Relaxed structures: BaScGeSi

Films of BaScGeSi with (010) faces were cut to different thicknesses. Each has the bulk's composition, and bare surfaces. Indices refer to the conventional cell of the ordered crystal (Amm2). The in-plane lattice was held at the bulk's, and all atoms relaxed.

The (010) surface of BaScGeSi (Amm2), 4.3 Å film, relaxed in PBE (GPAW):
8
Lattice="3.8676 0 0 0 13.1833 0 0 0 15.1292" pbc="T T F"
Sc 1.934 6.52 5.036
Si 0 5.285 6.283
Ba 0 8.784 7.398
Ge 1.934 12.369 7.354
Ba 0 2.192 7.731
Ge 1.934 5.777 7.775
Si 0 11.877 8.846
Sc 1.934 13.112 10.093

The (010) surface of BaScGeSi (Amm2), 6.4 Å film, relaxed in PBE (GPAW):
12
Lattice="3.8676 0 0 0 13.1833 0 0 0 17.2583" pbc="T T F"
Ba 0 8.659 6.016
Ge 1.934 13.133 6.327
Sc 1.934 5.51 7.017
Si 0 11.866 7.017
Ba 0 1.746 8.629
Si 0 6.392 8.629
Ge 1.934 8.052 8.629
Sc 1.934 10.94 8.629
Sc 1.934 5.51 10.241
Si 0 11.866 10.242
Ge 1.934 13.133 10.932
Ba 0 8.659 11.242

The (010) surface of BaScGeSi (Amm2), 8.5 Å film, relaxed in PBE (GPAW):
16
Lattice="3.8676 0 0 0 13.1833 0 0 0 19.3875" pbc="T T F"
Ge 1.934 12.972 6.23
Ba 0 8.653 6.352
Sc 1.934 5.48 6.724
Si 0 11.821 7.126
Ba 0 1.997 8.053
Si 0 5.813 8.57
Ge 1.934 7.496 8.783
Sc 1.934 11.685 9.003
Sc 1.934 5.094 10.384
Ge 1.934 0.904 10.604
Si 0 12.405 10.817
Ba 0 8.589 11.334
Si 0 5.229 12.261
Sc 1.934 12.072 12.663
Ba 0 2.061 13.036
Ge 1.934 6.38 13.158
